Relaxed structures: Ag5Sn2

Biaxial strain was applied to Ag5Sn2 in the (010) plane. Positive strain is tensile. Indices refer to the conventional cell of the ordered crystal (P-1). On the cubic axes of the simpler crystal in which Sn and Ag aren't told apart, (010) is of the type {531}. The atoms and the rest of the lattice relaxed, so that the only stress is the imposed one.

Ag5Sn2 (P-1), -1.6% biaxial strain in the (010) plane, relaxed in r2SCAN (VASP):
{"group": "P-1", "cell": {"a": 5.047, "b": 5.276, "c": 5.344, "alpha": 100.52, "beta": 101.1, "gamma": 97.97}, "sites": [["Ag", "1a", 0, 0, 0], ["Ag", "2i", 0.1404, 0.2782, 0.5794], ["Ag", "2i", 0.2778, 0.566, 0.1351], ["Sn", "2i", 0.4201, 0.8334, 0.7113]]}

Ag5Sn2 (P-1), -1.6% biaxial strain in the (010) plane, relaxed in PBEsol (VASP):
{"group": "P-1", "cell": {"a": 4.969, "b": 5.247, "c": 5.249, "alpha": 100.68, "beta": 98.14, "gamma": 100.24}, "sites": [["Ag", "1a", 0, 0, 0], ["Ag", "2i", 0.1409, 0.5802, 0.2746], ["Ag", "2i", 0.2773, 0.1352, 0.5671], ["Sn", "2i", 0.4192, 0.7089, 0.8267]]}

Ag5Sn2 (P-1), -0.8% biaxial strain in the (010) plane, relaxed in r2SCAN (VASP):
{"group": "P-1", "cell": {"a": 5.088, "b": 5.19, "c": 5.391, "alpha": 99.81, "beta": 101.11, "gamma": 98.41}, "sites": [["Ag", "1a", 0, 0, 0], ["Ag", "2i", 0.14, 0.2818, 0.5801], ["Ag", "2i", 0.2774, 0.5655, 0.1368], ["Sn", "2i", 0.4203, 0.8398, 0.712]]}

Ag5Sn2 (P-1), -0.8% biaxial strain in the (010) plane, relaxed in PBEsol (VASP):
{"group": "P-1", "cell": {"a": 5.009, "b": 5.176, "c": 5.292, "alpha": 100.65, "beta": 100.24, "gamma": 98.35}, "sites": [["Ag", "1a", 0, 0, 0], ["Ag", "2i", 0.1395, 0.2775, 0.5805], ["Ag", "2i", 0.2777, 0.5682, 0.1353], ["Sn", "2i", 0.4206, 0.8314, 0.709]]}

Ag5Sn2 (P-1), +0.8% biaxial strain in the (010) plane, relaxed in r2SCAN (VASP):
{"group": "P-1", "cell": {"a": 5.094, "b": 5.17, "c": 5.477, "alpha": 101.1, "beta": 100.42, "gamma": 98.35}, "sites": [["Ag", "1a", 0, 0, 0], ["Ag", "2i", 0.2841, 0.1382, 0.5832], ["Ag", "2i", 0.4339, 0.7226, 0.8629], ["Sn", "2i", 0.1561, 0.5802, 0.289]]}

Ag5Sn2 (P-1), +0.8% biaxial strain in the (010) plane, relaxed in PBEsol (VASP):
{"group": "P-1", "cell": {"a": 5.067, "b": 5.09, "c": 5.377, "alpha": 100.24, "beta": 101.15, "gamma": 98.26}, "sites": [["Ag", "1a", 0, 0, 0], ["Ag", "2i", 0.2807, 0.1377, 0.5828], ["Ag", "2i", 0.431, 0.722, 0.8648], ["Sn", "2i", 0.1633, 0.5785, 0.292]]}

Ag5Sn2 (P-1), +1.6% biaxial strain in the (010) plane, relaxed in r2SCAN (VASP):
{"group": "P-1", "cell": {"a": 5.056, "b": 5.211, "c": 5.521, "alpha": 101.1, "beta": 100.79, "gamma": 98.3}, "sites": [["Ag", "1a", 0, 0, 0], ["Ag", "2i", 0.2849, 0.137, 0.5856], ["Ag", "2i", 0.4333, 0.7224, 0.8628], ["Sn", "2i", 0.1551, 0.5804, 0.2898]]}

Ag5Sn2 (P-1), +1.6% biaxial strain in the (010) plane, relaxed in PBEsol (VASP):
{"group": "P-1", "cell": {"a": 5.026, "b": 5.13, "c": 5.419, "alpha": 100.24, "beta": 101.58, "gamma": 98.09}, "sites": [["Ag", "1a", 0, 0, 0], ["Ag", "2i", 0.2819, 0.1366, 0.5845], ["Ag", "2i", 0.4306, 0.7218, 0.8649], ["Sn", "2i", 0.1617, 0.5784, 0.2928]]}

Ag5Sn2 (P-1), +1.6% biaxial strain in the (010) plane, other dimensions held, relaxed in r2SCAN (VASP):
{"group": "P-1", "cell": {"a": 5.143, "b": 5.211, "c": 5.521, "alpha": 101.1, "beta": 100.2, "gamma": 98.54}, "sites": [["Ag", "1a", 0, 0, 0], ["Ag", "2i", 0.2841, 0.1377, 0.5853], ["Ag", "2i", 0.4348, 0.7233, 0.8633], ["Sn", "2i", 0.1566, 0.5809, 0.289]]}

Ag5Sn2 (P-1), +1.6% biaxial strain in the (010) plane, other dimensions held, relaxed in PBEsol (VASP):
{"group": "P-1", "cell": {"a": 5.122, "b": 5.13, "c": 5.42, "alpha": 100.24, "beta": 100.97, "gamma": 98.53}, "sites": [["Ag", "1a", 0, 0, 0], ["Ag", "2i", 0.2802, 0.1371, 0.5848], ["Ag", "2i", 0.4314, 0.7225, 0.8653], ["Sn", "2i", 0.1645, 0.5787, 0.2923]]}
